Relaxed structures: Si7Ge

In Si7Ge, every Ge atom was replaced by C or Sn. Each began in the structure of Si7Ge, and the atoms and the lattice relaxed within its symmetry.

SnSi7 (P-43m), held on the lattice of Si7Ge, relaxed in PBE (GPAW):
{"group": "P-43m", "cell": {"a": 5.508}, "sites": [["Si", "3d", 0, 0, 0.5], ["Si", "4e", 0.2377, 0.2377, 0.2377], ["Sn", "1b", 0.5, 0.5, 0.5]]}
